Relaxed structures: FeRh2In

Films of FeRh2In with (110) faces were cut to different thicknesses. Each has the bulk's composition, and bare surfaces. The in-plane lattice was held at the bulk's, and all atoms relaxed.

The (110) surface of FeRh2In (Fm-3m), 4.4 Å film, spin-polarized, relaxed in r2SCAN:
8
Lattice="4.3882 0 0 0 6.2059 0 0 0 15.1796" pbc="T T F"
In 2.194 0 6.16
Rh 0 1.628 6.649
Rh 0 4.578 6.649
Fe 2.194 3.103 6.677
Fe 0 0 8.503
Rh 2.194 1.475 8.531
Rh 2.194 4.731 8.531
In 0 3.103 9.019

The (110) surface of FeRh2In (Fm-3m), 4.4 Å film, spin-polarized, relaxed in PBEsol:
8
Lattice="4.3589 0 0 0 6.1644 0 0 0 15.1796" pbc="T T F"
In 2.179 0 6.151
Rh 0 1.641 6.656
Fe 2.179 3.082 6.716
Rh 0 4.524 6.656
Fe 0 0 8.463
Rh 2.179 1.441 8.523
Rh 2.179 4.723 8.523
In 0 3.082 9.028

The (110) surface of FeRh2In (Fm-3m), 6.5 Å film, spin-polarized, relaxed in r2SCAN:
12
Lattice="4.3882 0 0 0 6.2059 0 0 0 17.3592" pbc="T T F"
In 2.194 0 6.182
Rh 0 1.531 6.612
Fe 2.194 3.103 6.641
Rh 0 4.674 6.612
Fe 0 0 8.68
Rh 2.194 1.473 8.68
In 0 3.103 8.68
Rh 2.194 4.733 8.68
Rh 0 1.531 10.747
Fe 2.194 3.103 10.718
Rh 0 4.674 10.747
In 2.194 0 11.177

The (110) surface of FeRh2In (Fm-3m), 6.5 Å film, spin-polarized, relaxed in PBEsol:
12
Lattice="4.3589 0 0 0 6.1644 0 0 0 17.3592" pbc="T T F"
In 2.179 0 6.194
Rh 0 1.527 6.622
Rh 0 4.638 6.622
Fe 2.179 3.082 6.671
Fe 0 0 8.68
Rh 2.179 1.448 8.68
In 0 3.082 8.68
Rh 2.179 4.717 8.68
Rh 0 1.527 10.737
Fe 2.179 3.082 10.688
Rh 0 4.638 10.737
In 2.179 0 11.166

The (110) surface of FeRh2In (Fm-3m), 8.7 Å film, spin-polarized, relaxed in r2SCAN:
16
Lattice="4.3882 0 0 0 6.2059 0 0 0 19.5388" pbc="T T F"
In 2.194 0 6.156
Rh 0 1.555 6.626
Fe 2.194 3.103 6.575
Rh 0 4.651 6.626
Fe 0 0 8.641
Rh 2.194 1.521 8.606
Rh 2.194 4.685 8.606
In 0 3.103 8.753
In 2.194 0 10.786
Rh 0 1.582 10.933
Fe 2.194 3.103 10.898
Rh 0 4.624 10.933
Rh 2.194 1.548 12.913
Rh 2.194 4.658 12.913
Fe 0 0 12.964
In 0 3.103 13.383

The (110) surface of FeRh2In (Fm-3m), 8.7 Å film, spin-polarized, relaxed in PBEsol:
16
Lattice="4.3589 0 0 0 6.1644 0 0 0 19.5388" pbc="T T F"
In 2.179 0 6.17
Rh 0 1.554 6.645
Fe 2.179 3.082 6.604
Rh 0 4.611 6.645
Fe 0 0 8.644
Rh 2.179 1.505 8.596
Rh 2.179 4.66 8.596
In 0 3.082 8.774
In 2.179 0 10.765
Rh 0 1.578 10.943
Fe 2.179 3.082 10.895
Rh 0 4.587 10.943
Fe 0 0 12.935
Rh 2.179 1.528 12.894
Rh 2.179 4.636 12.894
In 0 3.082 13.369
